Crystal record: Mn4Pt5Ni7 (Cmm2)

Mn4Pt5Ni7 was modelled from Fe4Pt5Ni7 (Cmm2; itself made from Ni3Fe by substitution) by replacing Fe by Mn.

PBEsol: plane-wave DFT (our DFT code), gave the structure
PET-OMat-S: machine-learned potential, relaxed for itself
r2SCAN: meta-GGA DFT (our DFT code), relaxed for itself

Computing times, on virtual CPUs of a shared Intel Xeon (Granite Rapids) server
Method | k-points | One run
PBEsol (our DFT code) | 6×6×4 | 3.1 min on 16 CPUs
r2SCAN (our DFT code) | 6×6×4 | 1.8 min on 16 CPUs
PET-OMat-S | n/a | under 1 s on 1 CPU
One run is the wall time to compute the 16-atom cell from scratch, at fixed geometry with those k-points, plus any analysis of its bands, orbitals and charges, which differs between methods.

The formation energy's elemental references include antiferromagnetic fcc Mn. The spins were started parallel, and another order may lie lower.

Property | Method and value
Formation energy (eV/atom) | PBEsol gives −0.202, PET-OMat-S gives −0.250, r2SCAN gives −0.373
Spin moment per atom (μB) | PBEsol gives 1.12, r2SCAN gives 1.36
Volume per atom (Å³) | PBEsol gives 12.41, PET-OMat-S gives 12.93, r2SCAN gives 12.91
Bulk modulus (GPa) | PET-OMat-S gives 167

It has no band gap in PBEsol, and the states at the Fermi level are mainly Ni d and Pt d. Local-orbital PBE in the program CP2K has no result, as it didn't converge within the allowed steps.

At 0 K, PET-OMat-S finds no imaginary vibration in a supercell of 64 atoms.

The crystal is orthorhombic (Cmm2). Its primitive cell in fractional coordinates:
a, b, c = 5.187, 5.187, 7.381 Å; α, β, γ = 90°, 90°, 88.91°
Mn 0 0.5 0.0095
Mn 0 0.5 0.4903
Mn 0.5 0 0.0095
Mn 0.5 0 0.4903
Ni 0.25 0.75 0.7458
Ni 0.2535 0.2535 0.2543
Ni 0.5 0.5 0.4928
Ni 0.255 0.745 0.255
Ni 0.75 0.25 0.7458
Ni 0.7465 0.7465 0.2543
Ni 0.745 0.255 0.255
Pt 0.2543 0.2543 0.7443
Pt 0.5 0.5 0.0092
Pt 0.7457 0.7457 0.7443
Pt 0 0 0.0103
Pt 0 0 0.4891